Relaxed structures: Pb5ZnSeTe5

In Pb5ZnSeTe5, every Zn atom was replaced by Mg, Cd or Hg. Each began in the structure of Pb5ZnSeTe5, and the atoms and the lattice relaxed within its symmetry.

Pb5ZnSeTe5 (P3m1), unstable to distortion according to a learned potential, relaxed in PBEsol (VASP):
{"group": "P3m1", "cell": {"a": 4.423, "c": 21.813}, "sites": [["Pb", "1a", 0, 0, 0.2461], ["Pb", "1b", "1/3", "2/3", 0.423], ["Pb", "1b", "1/3", "2/3", 0.8926], ["Pb", "1c", "2/3", "1/3", 0.0692], ["Pb", "1c", "2/3", "1/3", 0.5991], ["Se", "1c", "2/3", "1/3", 0.8204], ["Te", "1a", 0, 0, 0.516], ["Te", "1a", 0, 0, 0.9861], ["Te", "1b", "1/3", "2/3", 0.1629], ["Te", "1b", "1/3", "2/3", 0.695], ["Te", "1c", "2/3", "1/3", 0.3394], ["Zn", "1a", 0, 0, 0.7502]]}

Pb5ZnSeTe5 (P3m1), unstable to distortion according to a learned potential, relaxed in r2SCAN (VASP):
{"group": "P3m1", "cell": {"a": 4.47, "c": 22.849}, "sites": [["Pb", "1a", 0, 0, 0.2426], ["Pb", "1b", "1/3", "2/3", 0.4183], ["Pb", "1b", "1/3", "2/3", 0.8912], ["Pb", "1c", "2/3", "1/3", 0.0669], ["Pb", "1c", "2/3", "1/3", 0.5937], ["Se", "1c", "2/3", "1/3", 0.8277], ["Te", "1a", 0, 0, 0.5185], ["Te", "1a", 0, 0, 0.9918], ["Te", "1b", "1/3", "2/3", 0.1675], ["Te", "1b", "1/3", "2/3", 0.6987], ["Te", "1c", "2/3", "1/3", 0.3429], ["Zn", "1a", 0, 0, 0.7402]]}

Pb5MgSeTe5 (P3m1), relaxed in PBEsol (VASP):
{"group": "P3m1", "cell": {"a": 4.446, "c": 21.891}, "sites": [["Mg", "1a", 0, 0, 0.7592], ["Pb", "1a", 0, 0, 0.2491], ["Pb", "1b", "1/3", "2/3", 0.4237], ["Pb", "1b", "1/3", "2/3", 0.8998], ["Pb", "1c", "2/3", "1/3", 0.0744], ["Pb", "1c", "2/3", "1/3", 0.5977], ["Se", "1c", "2/3", "1/3", 0.8186], ["Te", "1a", 0, 0, 0.5097], ["Te", "1a", 0, 0, 0.9861], ["Te", "1b", "1/3", "2/3", 0.1608], ["Te", "1b", "1/3", "2/3", 0.6857], ["Te", "1c", "2/3", "1/3", 0.3352]]}

Pb5MgSeTe5 (P3m1), relaxed in r2SCAN (VASP):
{"group": "P3m1", "cell": {"a": 4.496, "c": 22.253}, "sites": [["Mg", "1a", 0, 0, 0.7593], ["Pb", "1a", 0, 0, 0.2496], ["Pb", "1b", "1/3", "2/3", 0.4241], ["Pb", "1b", "1/3", "2/3", 0.9004], ["Pb", "1c", "2/3", "1/3", 0.0751], ["Pb", "1c", "2/3", "1/3", 0.5981], ["Se", "1c", "2/3", "1/3", 0.818], ["Te", "1a", 0, 0, 0.5092], ["Te", "1a", 0, 0, 0.9858], ["Te", "1b", "1/3", "2/3", 0.1604], ["Te", "1b", "1/3", "2/3", 0.6852], ["Te", "1c", "2/3", "1/3", 0.3348]]}

Pb5CdSeTe5 (P3m1), relaxed in PBEsol (VASP):
{"group": "P3m1", "cell": {"a": 4.467, "c": 21.811}, "sites": [["Cd", "1a", 0, 0, 0.757], ["Pb", "1a", 0, 0, 0.2482], ["Pb", "1b", "1/3", "2/3", 0.4226], ["Pb", "1b", "1/3", "2/3", 0.8994], ["Pb", "1c", "2/3", "1/3", 0.0737], ["Pb", "1c", "2/3", "1/3", 0.5962], ["Se", "1c", "2/3", "1/3", 0.8228], ["Te", "1a", 0, 0, 0.51], ["Te", "1a", 0, 0, 0.9874], ["Te", "1b", "1/3", "2/3", 0.1618], ["Te", "1b", "1/3", "2/3", 0.6849], ["Te", "1c", "2/3", "1/3", 0.3359]]}

Pb5CdSeTe5 (P3m1), relaxed in r2SCAN (VASP):
{"group": "P3m1", "cell": {"a": 4.525, "c": 22.155}, "sites": [["Cd", "1a", 0, 0, 0.7557], ["Pb", "1a", 0, 0, 0.2476], ["Pb", "1b", "1/3", "2/3", 0.4217], ["Pb", "1b", "1/3", "2/3", 0.8994], ["Pb", "1c", "2/3", "1/3", 0.0735], ["Pb", "1c", "2/3", "1/3", 0.5952], ["Se", "1c", "2/3", "1/3", 0.8242], ["Te", "1a", 0, 0, 0.5102], ["Te", "1a", 0, 0, 0.9884], ["Te", "1b", "1/3", "2/3", 0.1625], ["Te", "1b", "1/3", "2/3", 0.6851], ["Te", "1c", "2/3", "1/3", 0.3364]]}

Pb5HgSeTe5 (P3m1), unstable to distortion according to a learned potential, relaxed in PBEsol (VASP):
{"group": "P3m1", "cell": {"a": 4.48, "c": 21.744}, "sites": [["Hg", "1a", 0, 0, 0.7547], ["Pb", "1a", 0, 0, 0.2474], ["Pb", "1b", "1/3", "2/3", 0.422], ["Pb", "1b", "1/3", "2/3", 0.8981], ["Pb", "1c", "2/3", "1/3", 0.0727], ["Pb", "1c", "2/3", "1/3", 0.5957], ["Se", "1c", "2/3", "1/3", 0.8259], ["Te", "1a", 0, 0, 0.5107], ["Te", "1a", 0, 0, 0.9884], ["Te", "1b", "1/3", "2/3", 0.1629], ["Te", "1b", "1/3", "2/3", 0.6846], ["Te", "1c", "2/3", "1/3", 0.3368]]}

Pb5HgSeTe5 (P3m1), unstable to distortion according to a learned potential, relaxed in r2SCAN (VASP):
{"group": "P3m1", "cell": {"a": 4.544, "c": 22.336}, "sites": [["Hg", "1a", 0, 0, 0.7477], ["Pb", "1a", 0, 0, 0.2445], ["Pb", "1b", "1/3", "2/3", 0.4187], ["Pb", "1b", "1/3", "2/3", 0.8957], ["Pb", "1c", "2/3", "1/3", 0.0701], ["Pb", "1c", "2/3", "1/3", 0.5923], ["Se", "1c", "2/3", "1/3", 0.8303], ["Te", "1a", 0, 0, 0.514], ["Te", "1a", 0, 0, 0.9923], ["Te", "1b", "1/3", "2/3", 0.1666], ["Te", "1b", "1/3", "2/3", 0.6875], ["Te", "1c", "2/3", "1/3", 0.3404]]}

Pb5CdSeTe5 (P3m1), held on the lattice of Pb5ZnSeTe5, relaxed in HSE06 (VASP):
{"group": "P3m1", "cell": {"a": 4.464, "c": 22.699}, "sites": [["Cd", "1a", 0, 0, 0.7513], ["Pb", "1a", 0, 0, 0.2453], ["Pb", "1b", "1/3", "2/3", 0.4189], ["Pb", "1b", "1/3", "2/3", 0.8976], ["Pb", "1c", "2/3", "1/3", 0.0715], ["Pb", "1c", "2/3", "1/3", 0.5925], ["Se", "1c", "2/3", "1/3", 0.8276], ["Te", "1a", 0, 0, 0.5123], ["Te", "1a", 0, 0, 0.9914], ["Te", "1b", "1/3", "2/3", 0.1652], ["Te", "1b", "1/3", "2/3", 0.6877], ["Te", "1c", "2/3", "1/3", 0.3387]]}

Pb5CdSeTe5 (P3m1), held on the lattice of Pb5ZnSeTe5, relaxed in PBEsol (VASP):
{"group": "P3m1", "cell": {"a": 4.423, "c": 21.813}, "sites": [["Cd", "1a", 0, 0, 0.7574], ["Pb", "1a", 0, 0, 0.2484], ["Pb", "1b", "1/3", "2/3", 0.4228], ["Pb", "1b", "1/3", "2/3", 0.8996], ["Pb", "1c", "2/3", "1/3", 0.0739], ["Pb", "1c", "2/3", "1/3", 0.5963], ["Se", "1c", "2/3", "1/3", 0.8225], ["Te", "1a", 0, 0, 0.5098], ["Te", "1a", 0, 0, 0.9872], ["Te", "1b", "1/3", "2/3", 0.1617], ["Te", "1b", "1/3", "2/3", 0.6847], ["Te", "1c", "2/3", "1/3", 0.3357]]}

Pb5CdSeTe5 (P3m1), held on the lattice of Pb5ZnSeTe5, relaxed in r2SCAN (VASP):
{"group": "P3m1", "cell": {"a": 4.47, "c": 22.851}, "sites": [["Cd", "1a", 0, 0, 0.7517], ["Pb", "1a", 0, 0, 0.2453], ["Pb", "1b", "1/3", "2/3", 0.4191], ["Pb", "1b", "1/3", "2/3", 0.8974], ["Pb", "1c", "2/3", "1/3", 0.0713], ["Pb", "1c", "2/3", "1/3", 0.5927], ["Se", "1c", "2/3", "1/3", 0.8274], ["Te", "1a", 0, 0, 0.5124], ["Te", "1a", 0, 0, 0.9911], ["Te", "1b", "1/3", "2/3", 0.1651], ["Te", "1b", "1/3", "2/3", 0.6878], ["Te", "1c", "2/3", "1/3", 0.3387]]}
